Relaxed structures from a DFT study of Y on Sb's site in Sb2Se3 (Pnma)

They can include metastable forms and reference structures, such as a clean host or a free molecule. Learned potentials proposed many of the starting structures, and made any amorphous part.

A periodic cell (Sb23Se36Y), relaxed in r2SCAN+rVV10:
60
Lattice="0 0 -11.609 0 -11.9659 0 -12.0115 0 0" pbc="T T T"
Sb -4.258 -8.938 -11.191
Sb -4.271 -4.967 -11.158
Sb -4.261 -1.004 -11.189
Se -10.452 -5.017 -11.059
Se -10.578 -1.078 -10.967
Se -10.575 -8.953 -10.945
Se -6.621 -8.984 -10.099
Se -6.643 -4.983 -10.089
Se -6.629 -0.988 -10.1
Sb -11.677 -6.962 -9.684
Sb -11.684 -3.052 -9.709
Y -0.039 -10.988 -9.542
Se -3.402 -10.964 -9.377
Se -3.447 -6.97 -9.365
Se -3.447 -2.982 -9.363
Se -9.517 -10.984 -8.149
Se -9.526 -6.947 -8.078
Se -9.533 -3.042 -8.091
Sb -5.618 -6.958 -7.794
Sb -5.62 -2.954 -7.792
Sb -5.591 -10.937 -7.709
Se -0.639 -9.02 -7.407
Se -0.65 -0.954 -7.395
Se -0.69 -4.986 -7.189
Sb -10.242 -9.059 -6.388
Se -4.43 -8.926 -6.396
Se -4.464 -4.95 -6.428
Sb -10.25 -0.968 -6.388
Se -4.432 -0.974 -6.396
Sb -10.29 -5.002 -6.222
Sb -1.735 -10.95 -5.268
Sb -1.743 -6.938 -5.303
Sb -1.749 -3.008 -5.311
Se -7.501 -11.006 -5.201
Se -7.548 -7.019 -5.187
Se -7.549 -3.018 -5.187
Se -11.328 -10.972 -4.344
Se -11.365 -7.026 -4.299
Se -11.375 -2.95 -4.301
Sb -6.367 -8.996 -3.813
Sb -6.391 -5.015 -3.834
Sb -6.362 -1.04 -3.812
Se -2.483 -8.994 -3.489
Se -2.509 -4.971 -3.544
Se -2.484 -0.951 -3.492
Se -8.543 -8.991 -2.243
Se -8.54 -4.991 -2.243
Se -8.544 -0.996 -2.247
Sb -0.268 -4.957 -2.005
Sb -0.275 -8.93 -1.922
Sb -0.272 -0.993 -1.944
Se -5.375 -10.97 -1.486
Se -5.367 -6.979 -1.488
Se -5.369 -2.995 -1.489
Se -1.53 -6.928 -0.673
Se -1.537 -2.991 -0.682
Se -1.484 -10.961 -0.542
Sb -7.751 -10.988 -0.422
Sb -7.759 -7.01 -0.434
Sb -7.761 -2.987 -0.431

A periodic cell (Sb23Se36Y, charge +2), relaxed in r2SCAN+rVV10:
60
Lattice="0 0 -11.609 0 -11.9659 0 -12.0115 0 0" pbc="T T T"
Sb -4.275 -8.941 -11.257
Sb -4.226 -1.016 -11.28
Sb -4.233 -4.981 -11.185
Se -10.662 -8.94 -10.886
Se -10.472 -4.955 -10.92
Se -10.436 -0.79 -10.544
Se -6.608 -8.99 -10.121
Se -6.61 -4.983 -10.117
Se -6.552 -1 -10.15
Sb -11.777 -6.927 -9.658
Y -0.327 -10.872 -9.529
Se -3.38 -10.963 -9.424
Se -3.435 -6.981 -9.397
Sb -11.758 -3.031 -9.421
Se -3.4 -2.995 -9.413
Se -9.585 -11.525 -8.677
Se -9.57 -6.947 -8.057
Se -9.509 -3.062 -8.019
Sb -5.592 -6.963 -7.835
Sb -5.555 -2.972 -7.824
Sb -5.559 -10.954 -7.728
Se -0.706 -9 -7.36
Se -0.698 -0.961 -7.378
Se -0.663 -4.949 -7.224
Se -4.436 -8.932 -6.401
Se -4.447 -4.97 -6.422
Sb -10.302 -1.025 -6.358
Se -4.413 -0.982 -6.393
Sb -10.386 -8.822 -6.226
Sb -10.243 -5.002 -6.238
Se -7.575 -11.015 -5.31
Sb -1.764 -3.06 -5.336
Sb -1.818 -10.893 -5.228
Se -7.578 -7.028 -5.233
Sb -1.83 -6.955 -5.205
Se -7.564 -3.039 -5.234
Se -11.288 -7.085 -4.416
Se -11.403 -10.949 -4.294
Se -11.356 -2.897 -4.338
Sb -6.428 -9.018 -3.87
Sb -6.411 -5.027 -3.868
Sb -6.444 -1.024 -3.882
Se -2.365 -4.986 -3.486
Se -2.496 -0.985 -3.482
Se -2.479 -8.933 -3.436
Se -8.575 -9.002 -2.252
Se -8.542 -4.995 -2.242
Se -8.583 -0.998 -2.245
Sb -0.224 -0.942 -2.212
Sb -0.204 -8.931 -1.755
Sb -0.112 -4.918 -1.742
Se -5.354 -10.98 -1.534
Se -5.37 -6.998 -1.533
Se -5.343 -3 -1.54
Se -1.47 -10.968 -0.615
Se -1.524 -6.871 -0.612
Se -1.336 -2.903 -0.614
Sb -7.721 -10.989 -0.457
Sb -7.741 -7.016 -0.449
Sb -7.706 -3.008 -0.449

A periodic cell (Sb23Se36Y, charge -2), relaxed in r2SCAN+rVV10:
60
Lattice="0 0 -11.609 0 -11.9659 0 -12.0115 0 0" pbc="T T T"
Sb -4.288 -8.938 -11.198
Sb -4.102 -4.961 -11.22
Sb -4.311 -0.996 -11.203
Se -10.477 -5.009 -11.103
Se -10.538 -1.027 -10.961
Se -10.539 -9.024 -10.908
Se -6.662 -8.975 -10.117
Se -6.614 -4.973 -10.149
Se -6.677 -0.982 -10.123
Sb -11.784 -6.919 -9.703
Sb -11.758 -3.066 -9.732
Y -0.038 -11.01 -9.459
Se -3.502 -6.965 -9.359
Se -3.485 -2.969 -9.367
Se -3.508 -10.957 -9.347
Se -9.499 -10.998 -8.198
Se -9.541 -6.928 -8.185
Se -9.542 -3.054 -8.201
Sb -5.719 -6.922 -7.87
Sb -5.703 -2.972 -7.86
Sb -5.712 -10.925 -7.74
Se -0.653 -8.986 -7.522
Se -0.663 -1.017 -7.494
Se -0.724 -4.976 -7.252
Sb -10.269 -9.014 -6.453
Se -4.532 -4.942 -6.468
Se -4.534 -8.906 -6.441
Sb -10.274 -0.996 -6.444
Se -4.519 -0.974 -6.437
Sb -10.348 -5.011 -6.249
Se -7.54 -10.998 -5.197
Sb -1.835 -10.94 -5.224
Se -7.587 -7.019 -5.195
Sb -1.747 -7 -5.23
Se -7.588 -3.018 -5.201
Sb -1.742 -2.966 -5.192
Se -11.31 -10.971 -4.609
Se -11.31 -7.048 -4.431
Se -11.324 -2.955 -4.369
Sb -6.329 -8.988 -3.874
Sb -6.381 -5.016 -3.893
Sb -6.325 -1.037 -3.9
Se -2.4 -9.041 -3.468
Se -2.522 -5.002 -3.532
Se -2.4 -0.872 -3.443
Se -8.535 -8.965 -2.282
Se -8.531 -4.984 -2.266
Se -8.536 -0.998 -2.292
Sb -0.35 -4.976 -1.755
Sb -11.907 -0.585 -1.732
Sb -11.886 -9.46 -1.607
Se -5.399 -10.955 -1.506
Se -5.346 -6.972 -1.525
Se -5.352 -2.979 -1.517
Se -1.581 -3.006 -0.612
Sb -7.824 -10.975 -0.521
Se -1.588 -6.891 -0.531
Sb -7.725 -6.946 -0.441
Sb -7.734 -3.018 -0.439
Se -1.626 -11.011 -0.315

A periodic cell (Sb23Se36Y, charge -1, atomic moments summing to 0.4 μB), relaxed in r2SCAN+rVV10:
60
Lattice="0 0 -11.609 0 -11.9659 0 -12.0115 0 0" pbc="T T T"
Sb -4.249 -8.939 -11.207
Sb -4.236 -4.957 -11.155
Sb -4.264 -0.987 -11.212
Se -10.465 -5.011 -11.084
Se -10.573 -8.963 -10.954
Se -10.58 -1.072 -10.975
Se -6.633 -8.99 -10.104
Se -6.649 -4.979 -10.075
Se -6.638 -0.984 -10.103
Sb -11.73 -6.959 -9.698
Sb -11.719 -3.067 -9.727
Y -0.042 -10.985 -9.543
Se -3.4 -10.957 -9.386
Se -3.458 -6.97 -9.368
Se -3.442 -2.971 -9.37
Se -9.515 -10.989 -8.159
Se -9.535 -6.952 -8.109
Se -9.549 -3.06 -8.115
Sb -5.645 -6.955 -7.803
Sb -5.627 -2.947 -7.806
Sb -5.593 -10.931 -7.714
Se -0.633 -9.025 -7.433
Se -0.655 -0.95 -7.4
Se -0.701 -4.988 -7.189
Sb -10.236 -9.061 -6.404
Se -4.435 -8.924 -6.407
Se -4.474 -4.949 -6.439
Sb -10.258 -0.971 -6.391
Se -4.429 -0.969 -6.407
Sb -10.29 -5.014 -6.248
Sb -1.743 -6.938 -5.28
Sb -1.748 -3.004 -5.298
Se -7.496 -11.001 -5.193
Sb -1.734 -10.945 -5.248
Se -7.541 -7.024 -5.18
Se -7.55 -3.018 -5.189
Se -11.314 -10.973 -4.353
Se -11.36 -7.031 -4.302
Se -11.37 -2.956 -4.306
Sb -6.354 -9.003 -3.793
Sb -6.373 -5.015 -3.845
Sb -6.361 -1.042 -3.801
Se -2.474 -8.995 -3.467
Se -2.512 -4.972 -3.539
Se -2.468 -0.93 -3.476
Se -8.543 -8.99 -2.232
Se -8.531 -4.997 -2.24
Se -8.542 -0.999 -2.239
Sb -0.255 -4.955 -1.969
Sb -0.242 -8.963 -1.886
Sb -0.216 -0.963 -1.936
Se -5.372 -10.97 -1.496
Se -5.361 -6.976 -1.489
Se -5.365 -2.991 -1.485
Se -1.538 -2.994 -0.675
Se -1.537 -6.919 -0.639
Se -1.488 -10.965 -0.517
Sb -7.783 -10.985 -0.409
Sb -7.757 -7.007 -0.415
Sb -7.761 -3.008 -0.416

A periodic cell (Sb23Se36Y, charge +1, atomic moments summing to 0.7 μB), relaxed in r2SCAN+rVV10:
60
Lattice="0 0 -11.609 0 -11.9659 0 -12.0115 0 0" pbc="T T T"
Sb -4.258 -8.94 -11.202
Sb -4.256 -4.973 -11.155
Sb -4.253 -1.009 -11.202
Se -10.425 -4.991 -11.021
Se -10.582 -8.953 -10.91
Se -10.576 -1.018 -10.917
Se -6.61 -8.991 -10.095
Se -6.629 -4.984 -10.09
Se -6.615 -0.993 -10.107
Sb -11.715 -6.937 -9.718
Sb -11.705 -3.025 -9.721
Y -0.126 -10.963 -9.53
Se -3.377 -10.968 -9.388
Se -3.435 -6.98 -9.37
Se -3.429 -2.99 -9.372
Se -9.566 -10.963 -8.163
Se -9.546 -6.942 -8.078
Se -9.547 -3.007 -8.081
Sb -5.607 -6.965 -7.8
Sb -5.6 -2.96 -7.793
Sb -5.572 -10.942 -7.702
Se -0.683 -9.004 -7.387
Se -0.683 -0.947 -7.374
Se -0.717 -4.967 -7.19
Sb -10.283 -9.011 -6.399
Se -4.419 -8.931 -6.392
Se -4.451 -4.958 -6.427
Se -4.413 -0.982 -6.393
Sb -10.277 -0.939 -6.399
Sb -10.316 -4.982 -6.238
Sb -1.734 -10.943 -5.251
Sb -1.75 -6.932 -5.296
Sb -1.756 -3.001 -5.305
Se -7.502 -11.016 -5.227
Se -7.552 -7.031 -5.202
Se -7.547 -3.028 -5.204
Se -11.329 -10.959 -4.302
Se -11.356 -7.014 -4.298
Se -11.37 -2.942 -4.285
Sb -6.395 -5.023 -3.854
Sb -6.38 -9 -3.823
Sb -6.367 -1.044 -3.828
Se -2.478 -8.981 -3.47
Se -2.502 -4.977 -3.523
Se -2.489 -0.957 -3.474
Se -8.54 -1.001 -2.251
Se -8.551 -8.996 -2.247
Se -8.535 -5.001 -2.245
Sb -0.263 -4.961 -2.015
Sb -0.277 -0.996 -1.966
Sb -0.27 -8.946 -1.925
Se -5.368 -10.981 -1.497
Se -5.353 -6.991 -1.503
Se -5.355 -3.005 -1.501
Se -1.511 -6.93 -0.662
Se -1.517 -2.996 -0.67
Se -1.487 -10.96 -0.556
Sb -7.741 -10.998 -0.431
Sb -7.737 -7.02 -0.445
Sb -7.74 -2.997 -0.441

A periodic cell (Sb23Se36Y), relaxed in r2SCAN+rVV10:
60
Lattice="0 0 -11.609 0 -11.9659 0 -12.0115 0 0" pbc="T T T"
Sb -4.365 -9.03 -11.29
Sb -4.37 -0.927 -11.272
Sb -4.253 -4.963 -11.11
Se -10.431 -9.121 -11.023
Se -10.443 -0.929 -11.024
Se -10.469 -5.018 -10.945
Se -6.699 -8.963 -10.105
Se -6.637 -4.986 -10.092
Se -6.703 -0.997 -10.097
Sb -11.699 -11.001 -9.611
Sb -11.611 -6.982 -9.54
Sb -11.62 -3.043 -9.535
Se -3.49 -10.958 -9.432
Se -3.45 -6.995 -9.408
Se -3.466 -2.964 -9.384
Se -9.511 -10.984 -8.073
Se -9.417 -7.024 -8.068
Se -9.427 -2.982 -8.067
Sb -5.588 -10.941 -7.772
Sb -5.571 -6.955 -7.804
Sb -5.598 -2.981 -7.775
Se -0.528 -5.003 -7.461
Se -0.6 -8.97 -7.3
Se -0.604 -1.008 -7.306
Se -4.437 -8.955 -6.413
Se -4.445 -4.956 -6.4
Se -4.444 -0.96 -6.417
Sb -10.192 -5.01 -6.269
Sb -10.222 -8.994 -6.228
Sb -10.23 -1.02 -6.23
Sb -1.715 -10.948 -5.416
Sb -1.72 -6.98 -5.338
Sb -1.734 -2.957 -5.33
Se -7.577 -10.99 -5.178
Se -7.541 -7.01 -5.184
Se -7.538 -2.99 -5.183
Se -11.343 -10.973 -4.351
Se -11.324 -6.961 -4.36
Se -11.327 -3.024 -4.372
Sb -6.397 -5.006 -3.841
Sb -6.468 -9.015 -3.721
Sb -6.461 -0.988 -3.729
Se -2.469 -8.947 -3.585
Se -2.478 -0.999 -3.586
Se -2.455 -4.975 -3.541
Se -8.581 -4.989 -2.276
Se -8.639 -8.977 -2.207
Se -8.633 -1.002 -2.205
Sb -0.293 -8.936 -2
Sb -0.3 -0.962 -1.995
Sb -0.295 -4.944 -1.94
Se -5.421 -6.982 -1.527
Se -5.419 -2.986 -1.52
Se -5.5 -10.968 -1.43
Se -1.524 -10.93 -0.694
Se -1.492 -6.956 -0.641
Se -1.495 -2.932 -0.635
Sb -7.795 -6.984 -0.469
Sb -7.799 -3.01 -0.477
Y -8.075 -10.977 -0.12

A periodic cell (Sb23Se36Y, charge +2), relaxed in r2SCAN+rVV10:
60
Lattice="0 0 -11.609 0 -11.9659 0 -12.0115 0 0" pbc="T T T"
Y -8.311 -11.111 -11.343
Sb -4.296 -8.949 -11.163
Sb -4.285 -4.946 -11.238
Se -10.472 -9.119 -11.115
Se -10.576 -0.986 -11.065
Se -10.477 -5.014 -10.996
Sb -4.33 -0.991 -10.955
Se -6.641 -4.972 -10.089
Se -6.664 -8.966 -10.001
Se -6.71 -1.028 -9.921
Sb -11.755 -10.978 -9.636
Sb -11.598 -6.987 -9.573
Sb -11.67 -3.073 -9.56
Se -3.469 -6.996 -9.402
Se -3.466 -10.966 -9.29
Se -3.518 -2.902 -9.317
Se -9.51 -10.994 -8.209
Se -9.408 -7.02 -8.117
Se -9.452 -2.995 -8.114
Sb -5.669 -6.847 -7.897
Sb -5.672 -11.029 -7.782
Sb -5.688 -2.958 -7.591
Se -0.534 -5.031 -7.493
Se -0.602 -8.982 -7.379
Se -0.596 -1 -7.358
Se -4.442 -8.9 -6.532
Se -4.41 -4.958 -6.454
Sb -10.245 -8.97 -6.29
Sb -10.205 -4.995 -6.305
Sb -10.232 -1.048 -6.297
Se -4.495 -0.951 -6.333
Sb -1.683 -10.97 -5.445
Sb -1.699 -6.968 -5.367
Sb -1.725 -2.969 -5.371
Se -7.564 -10.925 -5.208
Se -7.563 -6.996 -5.159
Se -7.533 -2.999 -5.114
Se -11.326 -10.98 -4.38
Se -11.291 -6.983 -4.418
Se -11.302 -3.014 -4.44
Sb -6.047 -8.945 -4.323
Sb -6.365 -4.975 -3.76
Sb -6.499 -0.916 -3.658
Se -2.479 -8.943 -3.64
Se -2.439 -4.978 -3.589
Se -2.49 -1.013 -3.637
Se -8.549 -5.079 -2.245
Se -8.696 -1.006 -2.151
Sb -0.356 -8.95 -2.015
Sb -0.34 -0.953 -2.029
Se -7.904 -9.366 -1.939
Sb -0.313 -4.945 -1.92
Se -5.965 -10.688 -1.484
Se -5.439 -2.97 -1.501
Se -5.292 -6.941 -1.385
Se -1.61 -10.931 -0.752
Se -1.528 -6.948 -0.651
Se -1.54 -2.939 -0.664
Sb -7.877 -3.05 -0.565
Sb -7.641 -7.01 -0.258

A periodic cell (Sb47Se72Y, charge -1, atomic moments summing to 0.4 μB), relaxed in r2SCAN+rVV10:
120
Lattice="0 11.9659 11.609 0 11.9659 -11.609 -12.0115 0 11.609" pbc="T T T"
Y -0.043 12.961 -9.61
Se -0.637 11.005 -7.509
Se -0.625 14.924 -7.518
Sb -1.768 8.899 -5.352
Sb -1.74 12.963 -5.387
Sb -6.34 10.949 -3.84
Se -2.52 7.007 -3.574
Se -2.505 11.004 -3.594
Se -2.506 14.935 -3.596
Se -8.533 10.974 -2.3
Sb -0.302 7.052 -2.02
Sb -0.326 11.005 -2.027
Sb -0.332 14.919 -2.024
Sb -0.308 18.868 -2.023
Sb -0.283 3.036 -1.947
Se -5.382 8.975 -1.535
Se -5.403 12.96 -1.517
Se -5.381 16.947 -1.533
Se -1.541 5.065 -0.685
Se -1.533 9.03 -0.669
Se -1.536 16.898 -0.668
Se -1.541 20.858 -0.689
Se -1.539 12.965 -0.639
Sb -7.772 8.973 -0.484
Sb -7.788 12.957 -0.464
Sb -4.247 7.01 0.42
Sb -4.279 10.979 0.418
Sb -4.28 14.954 0.422
Sb -4.252 18.933 0.424
Se -10.589 10.88 0.587
Se -6.639 6.989 1.464
Se -6.679 10.969 1.457
Se -6.677 14.959 1.463
Se -3.468 5.007 2.212
Se -3.482 8.993 2.228
Se -3.506 12.959 2.229
Se -3.485 16.931 2.23
Se -3.468 20.92 2.215
Se -9.501 12.955 3.377
Se -9.498 8.914 3.458
Se -9.493 16.997 3.455
Sb -5.652 4.989 3.767
Sb -5.67 8.984 3.797
Sb -5.681 12.969 3.819
Sb -5.669 16.955 3.798
Sb -5.651 20.949 3.771
Se -0.658 7.022 4.321
Se -0.645 10.977 4.328
Se -0.648 14.95 4.329
Se -0.663 18.903 4.336
Se -4.473 6.993 5.144
Sb -10.243 11.02 5.135
Sb -10.235 14.897 5.138
Se -4.47 18.949 5.145
Se -4.431 3.029 5.163
Se -4.469 10.975 5.161
Se -4.467 14.959 5.158
Se -4.432 22.913 5.163
Sb -10.272 7.01 5.344
Sb -10.272 18.91 5.336
Sb -1.727 9.02 6.226
Sb -1.724 16.903 6.234
Sb -1.763 5.062 6.255
Sb -1.759 12.964 6.331
Se -7.49 0.99 6.359
Se -7.534 4.979 6.392
Se -7.544 8.978 6.379
Se -7.525 12.958 6.403
Se -7.542 16.931 6.382
Se -7.533 20.93 6.393
Se -11.376 9.01 7.233
Se -11.344 12.96 7.175
Se -11.37 16.907 7.228
Se -11.367 4.982 7.327
Sb -6.351 6.979 7.728
Sb -6.328 10.961 7.746
Sb -6.328 14.948 7.749
Sb -6.353 18.93 7.735
Sb -6.344 2.994 7.77
Se -2.525 6.956 8.03
Se -2.513 10.972 8.093
Se -2.514 14.947 8.103
Se -8.538 2.989 9.312
Se -8.514 7.007 9.319
Se -8.508 10.974 9.327
Se -8.504 14.95 9.328
Se -8.519 18.917 9.316
Sb -0.276 10.908 9.65
Se -5.338 8.971 10.092
Se -5.335 12.958 10.072
Se -5.334 16.949 10.092
Se -1.482 12.955 11.028
Sb -7.767 4.972 11.13
Sb -7.736 8.974 11.136
Sb -7.726 12.954 11.128
Sb -7.729 16.939 11.137
Sb -4.235 10.945 11.985
Sb -4.227 14.991 11.984
Se -10.587 3.06 12.197
Se -10.459 7.077 12.156
Se -10.458 10.998 12.2
Se -10.457 14.925 12.201
Se -10.46 18.837 12.154
Se -6.642 6.975 13.081
Se -6.598 10.983 13.077
Se -6.591 14.947 13.075
Sb -11.685 5.055 13.478
Sb -11.685 20.857 13.474
Sb -11.657 9.013 13.562
Sb -11.663 12.963 13.563
Sb -11.657 16.906 13.565
Se -3.385 12.963 13.812
Se -9.497 8.978 15.147
Se -9.503 12.96 15.162
Se -9.501 16.937 15.151
Sb -5.58 12.973 15.462
Sb -10.264 10.964 16.969
Sb -10.267 14.951 16.971
Se -11.369 8.967 18.931
Se -11.358 12.956 18.938

A periodic cell (Sb47Se72Y, charge +1, atomic moments summing to 0.7 μB), relaxed in r2SCAN+rVV10:
120
Lattice="0 11.9659 11.609 0 11.9659 -11.609 -12.0115 0 11.609" pbc="T T T"
Y -0.08 12.974 -9.596
Se -0.668 11.009 -7.501
Se -0.665 14.934 -7.504
Sb -1.751 12.974 -5.37
Sb -1.781 8.923 -5.343
Sb -6.374 10.953 -3.835
Se -2.537 7.015 -3.57
Se -2.53 11.007 -3.581
Se -2.528 14.939 -3.582
Se -8.559 10.978 -2.289
Sb -0.334 7.058 -2.023
Sb -0.357 11.006 -2.018
Sb -0.356 14.928 -2.018
Sb -0.333 18.877 -2.019
Sb -0.316 3.049 -1.948
Se -5.394 8.989 -1.531
Se -5.418 12.971 -1.511
Se -5.395 16.957 -1.53
Se -1.558 5.077 -0.68
Se -1.546 9.038 -0.665
Se -1.547 16.906 -0.666
Se -1.555 20.869 -0.686
Se -1.547 12.973 -0.633
Sb -7.778 8.981 -0.481
Sb -7.798 12.966 -0.46
Sb -4.276 7.022 0.428
Sb -4.304 10.992 0.422
Sb -4.305 14.965 0.422
Sb -4.277 18.937 0.427
Se -10.604 10.903 0.604
Se -6.66 6.998 1.479
Se -6.693 10.978 1.47
Se -6.693 14.965 1.473
Se -3.472 5.022 2.212
Se -3.487 9.01 2.231
Se -3.509 12.976 2.228
Se -3.489 16.943 2.229
Se -3.474 20.931 2.214
Se -9.523 12.968 3.381
Se -9.515 8.942 3.465
Se -9.514 17.004 3.467
Sb -5.64 5.006 3.776
Sb -5.658 8.999 3.805
Sb -5.673 12.981 3.817
Sb -5.657 16.965 3.806
Sb -5.644 20.959 3.773
Se -0.685 7.027 4.332
Se -0.663 10.988 4.336
Se -0.663 14.959 4.335
Se -0.689 18.916 4.333
Sb -10.28 11.033 5.133
Sb -10.278 14.915 5.132
Se -4.439 3.043 5.174
Se -4.479 7.006 5.153
Se -4.477 10.991 5.168
Se -4.476 14.969 5.168
Se -4.477 18.961 5.151
Se -4.44 22.923 5.167
Sb -10.306 7.025 5.339
Sb -10.302 18.927 5.338
Sb -1.731 9.02 6.228
Sb -1.734 16.923 6.234
Sb -1.775 5.06 6.266
Sb -1.755 12.974 6.333
Se -7.507 0.998 6.366
Se -7.552 4.99 6.402
Se -7.567 8.985 6.391
Se -7.553 12.968 6.41
Se -7.563 16.94 6.39
Se -7.554 20.934 6.399
Se -11.388 9.028 7.244
Se -11.358 12.973 7.196
Se -11.381 16.916 7.24
Se -11.378 5 7.333
Sb -6.381 6.983 7.743
Sb -6.368 10.968 7.747
Sb -6.377 18.938 7.737
Sb -6.374 3 7.779
Sb -6.358 14.954 7.75
Se -2.537 6.96 8.038
Se -2.524 10.98 8.096
Se -2.529 14.962 8.099
Se -8.563 2.994 9.322
Se -8.539 7.014 9.33
Se -8.532 10.982 9.34
Se -8.525 14.958 9.339
Se -8.536 18.922 9.327
Sb -0.311 10.919 9.652
Se -5.348 8.984 10.096
Se -5.343 12.974 10.079
Se -5.345 16.965 10.097
Se -1.496 12.967 11.032
Sb -7.779 4.979 11.132
Sb -7.736 8.983 11.141
Sb -7.721 12.963 11.136
Sb -7.733 16.946 11.14
Sb -4.249 10.954 11.99
Sb -4.251 15.003 11.987
Se -10.606 3.07 12.209
Se -10.467 7.086 12.173
Se -10.466 11.004 12.22
Se -10.465 14.94 12.221
Se -10.466 18.859 12.172
Se -6.66 6.981 13.087
Se -6.608 10.992 13.087
Se -6.607 14.956 13.085
Sb -11.7 5.071 13.469
Sb -11.705 20.879 13.475
Sb -11.66 9.03 13.57
Sb -11.666 12.977 13.575
Sb -11.66 16.925 13.568
Se -3.389 12.98 13.811
Se -9.506 8.993 15.158
Se -9.509 12.978 15.171
Se -9.508 16.958 15.159
Sb -5.569 12.987 15.468
Sb -10.286 10.986 16.973
Sb -10.286 14.973 16.973
Se -11.377 8.981 18.941
Se -11.361 12.973 18.952

A periodic cell (Sb47Se72Y), relaxed in r2SCAN+rVV10:
120
Lattice="0 11.9659 11.609 0 11.9659 -11.609 -12.0115 0 11.609" pbc="T T T"
Y -0.028 12.961 -9.603
Se -0.631 11.005 -7.493
Se -0.629 14.916 -7.495
Sb -1.76 8.913 -5.36
Sb -1.731 12.961 -5.384
Sb -6.359 10.954 -3.83
Se -2.52 7.002 -3.58
Se -2.516 10.995 -3.592
Se -2.515 14.93 -3.593
Se -8.537 10.968 -2.279
Sb -0.295 3.038 -1.95
Sb -0.318 7.042 -2.031
Sb -0.342 10.994 -2.031
Sb -0.344 14.924 -2.031
Sb -0.322 18.872 -2.029
Se -5.379 8.975 -1.527
Se -5.398 12.96 -1.507
Se -5.381 16.948 -1.523
Se -1.538 5.06 -0.688
Se -1.529 9.024 -0.676
Se -1.532 16.896 -0.675
Se -1.54 20.858 -0.689
Se -1.532 12.96 -0.649
Sb -7.764 8.974 -0.468
Sb -7.777 12.958 -0.448
Sb -4.254 7.004 0.417
Sb -4.276 10.976 0.417
Sb -4.277 14.952 0.42
Sb -4.256 18.929 0.421
Se -10.584 10.89 0.596
Se -6.635 6.983 1.472
Se -6.663 10.968 1.468
Se -6.664 14.954 1.472
Se -3.459 5.005 2.211
Se -3.472 8.99 2.226
Se -3.487 12.961 2.225
Se -3.473 16.934 2.228
Se -3.458 20.922 2.214
Se -9.5 12.958 3.39
Se -9.482 8.922 3.466
Se -9.477 16.998 3.466
Sb -5.63 4.985 3.771
Sb -5.645 8.98 3.798
Sb -5.654 12.963 3.812
Sb -5.644 16.948 3.8
Sb -5.633 20.943 3.77
Se -0.655 7.017 4.328
Se -0.638 10.978 4.33
Se -0.64 14.945 4.328
Se -0.657 18.902 4.335
Se -4.461 6.981 5.144
Se -4.464 18.944 5.147
Se -4.432 3.014 5.164
Sb -10.236 11.017 5.152
Se -4.457 10.967 5.159
Sb -10.235 14.901 5.151
Se -4.457 14.954 5.158
Se -4.435 22.911 5.163
Sb -10.271 7.007 5.343
Sb -10.272 18.913 5.344
Sb -1.757 5.045 6.248
Sb -1.719 9.012 6.23
Sb -1.722 16.908 6.233
Sb -1.745 12.964 6.323
Se -7.497 0.995 6.375
Se -7.536 4.982 6.406
Se -7.544 8.981 6.395
Se -7.526 12.958 6.411
Se -7.542 16.937 6.396
Se -7.536 20.935 6.406
Se -11.374 9.009 7.235
Se -11.337 12.963 7.183
Se -11.371 16.912 7.233
Se -11.367 4.985 7.327
Sb -6.358 2.993 7.783
Sb -6.365 6.977 7.751
Sb -6.345 10.961 7.757
Sb -6.343 14.95 7.76
Sb -6.365 18.935 7.751
Se -2.522 6.953 8.028
Se -2.51 10.971 8.093
Se -2.513 14.948 8.098
Se -8.54 2.984 9.328
Se -8.519 6.997 9.334
Se -8.512 10.969 9.337
Se -8.51 14.947 9.339
Se -8.522 18.919 9.332
Sb -0.296 10.91 9.656
Se -5.338 8.968 10.096
Se -5.334 12.96 10.081
Se -5.339 16.95 10.096
Se -1.48 12.958 11.033
Sb -7.765 4.968 11.144
Sb -7.726 8.972 11.146
Sb -7.716 12.955 11.138
Sb -7.726 16.94 11.148
Sb -4.236 10.941 11.988
Sb -4.233 14.987 11.987
Se -10.584 3.065 12.205
Se -10.451 7.075 12.169
Se -10.454 10.995 12.213
Se -10.453 14.931 12.215
Se -10.454 18.849 12.168
Se -6.637 6.971 13.081
Se -6.595 10.979 13.081
Se -6.593 14.943 13.078
Sb -11.658 5.059 13.488
Sb -11.665 20.865 13.485
Sb -11.634 9.014 13.574
Sb -11.643 12.964 13.576
Sb -11.635 16.913 13.573
Se -3.383 12.96 13.81
Se -9.483 8.98 15.155
Se -9.488 12.962 15.166
Se -9.485 16.94 15.156
Sb -5.571 12.966 15.449
Sb -10.263 10.967 16.976
Sb -10.267 14.952 16.978
Se -11.364 8.972 18.934
Se -11.352 12.96 18.937
